Relaxed structures: Pt2Ni5

Films of Pt2Ni5 with (100) faces were cut to different thicknesses. Each has the bulk's composition, and bare surfaces. Indices refer to the conventional cell of the ordered crystal (C2/m). On the cubic axes of the simpler crystal in which Ni and Pt aren't told apart, (100) is of the type {310}. The in-plane lattice was held at the bulk's, and all atoms relaxed.

Pt2Ni5 (C2/m), spin-polarized, relaxed in r2SCAN:
{"group": "C2/m", "cell": {"a": 8.061, "b": 3.677, "c": 5.761, "beta": 98.71}, "sites": [["Ni", "2a", 0, 0, 0], ["Ni", "4i", 0.0722, 0.5, 0.7018], ["Ni", "4i", 0.1366, 0, 0.4284], ["Pt", "4i", 0.2107, 0.5, 0.1548]]}

The (100) surface of Pt2Ni5 (C2/m), 4.0 Å film, spin-polarized, relaxed in PBEsol:
7
Lattice="3.6535 0 0 0 5.729 0 0 0 16.3439" pbc="T T F"
Pt 0 4.519 6.602
Ni 1.827 2.906 7.203
Ni 0 1.197 7.577
Ni 1.827 5.125 8.172
Ni 0 3.324 8.767
Ni 1.827 1.616 9.141
Pt 0 0.002 9.742

The (100) surface of Pt2Ni5 (C2/m), 4.0 Å film, spin-polarized, relaxed in r2SCAN:
7
Lattice="3.6768 0 0 0 5.7615 0 0 0 16.3439" pbc="T T F"
Pt 0 4.532 6.555
Ni 1.838 2.945 7.217
Ni 0 1.188 7.561
Ni 1.838 5.154 8.172
Ni 0 3.359 8.783
Ni 1.838 1.602 9.127
Pt 0 0.015 9.789

The (100) surface of Pt2Ni5 (C2/m), 7.9 Å film, spin-polarized, relaxed in PBEsol:
14
Lattice="3.6535 0 0 0 5.729 0 0 0 20.3065" pbc="T T F"
Pt 0 4.524 6.595
Ni 1.827 2.876 7.215
Ni 0 1.186 7.606
Ni 1.827 5.188 8.134
Ni 0 3.327 8.755
Ni 1.827 1.672 9.28
Pt 0 0.015 9.839
Pt 1.827 3.902 10.468
Ni 0 2.245 11.027
Ni 1.827 0.59 11.552
Ni 0 4.459 12.172
Ni 1.827 2.731 12.7
Ni 0 1.042 13.091
Pt 1.827 5.122 13.711

The (100) surface of Pt2Ni5 (C2/m), 7.9 Å film, spin-polarized, relaxed in r2SCAN:
14
Lattice="3.6768 0 0 0 5.7615 0 0 0 20.3065" pbc="T T F"
Pt 0 4.534 6.527
Ni 1.838 2.908 7.216
Ni 0 1.19 7.582
Ni 1.838 5.177 8.107
Ni 0 3.356 8.748
Ni 1.838 1.674 9.275
Pt 0 0.024 9.808
Pt 1.838 3.916 10.498
Ni 0 2.265 11.031
Ni 1.838 0.583 11.559
Ni 0 4.524 12.199
Ni 1.838 2.749 12.725
Ni 0 1.031 13.09
Pt 1.838 5.167 13.78

The (100) surface of Pt2Ni5 (C2/m), 11.9 Å film, spin-polarized, relaxed in PBEsol:
21
Lattice="3.6535 0 0 0 5.729 0 0 0 24.2691" pbc="T T F"
Pt 0 4.514 6.6
Ni 1.827 2.871 7.223
Ni 0 1.183 7.603
Ni 1.827 5.19 8.129
Ni 0 3.314 8.763
Ni 1.827 1.665 9.28
Pt 0 0.013 9.839
Pt 1.827 3.894 10.459
Ni 0 2.222 11.04
Ni 1.827 0.571 11.573
Ni 0 4.521 12.135
Ni 1.827 2.742 12.696
Ni 0 1.092 13.229
Pt 1.827 5.148 13.81
Pt 0 3.3 14.431
Ni 1.827 1.648 14.989
Ni 0 0 15.506
Ni 1.827 3.852 16.14
Ni 0 2.13 16.666
Ni 1.827 0.442 17.046
Pt 0 4.528 17.669

The (100) surface of Pt2Ni5 (C2/m), 11.9 Å film, spin-polarized, relaxed in r2SCAN:
21
Lattice="3.6768 0 0 0 5.7615 0 0 0 24.2691" pbc="T T F"
Pt 0 4.539 6.52
Ni 1.838 2.912 7.199
Ni 0 1.192 7.564
Ni 1.838 5.183 8.1
Ni 0 3.352 8.732
Ni 1.838 1.677 9.258
Pt 0 0.029 9.803
Pt 1.838 3.915 10.463
Ni 0 2.246 11.034
Ni 1.838 0.584 11.565
Ni 0 4.547 12.135
Ni 1.838 2.748 12.704
Ni 0 1.086 13.235
Pt 1.838 5.179 13.806
Pt 0 3.304 14.466
Ni 1.838 1.655 15.011
Ni 0 5.742 15.537
Ni 1.838 3.91 16.169
Ni 0 2.14 16.705
Ni 1.838 0.421 17.07
Pt 0 4.554 17.749
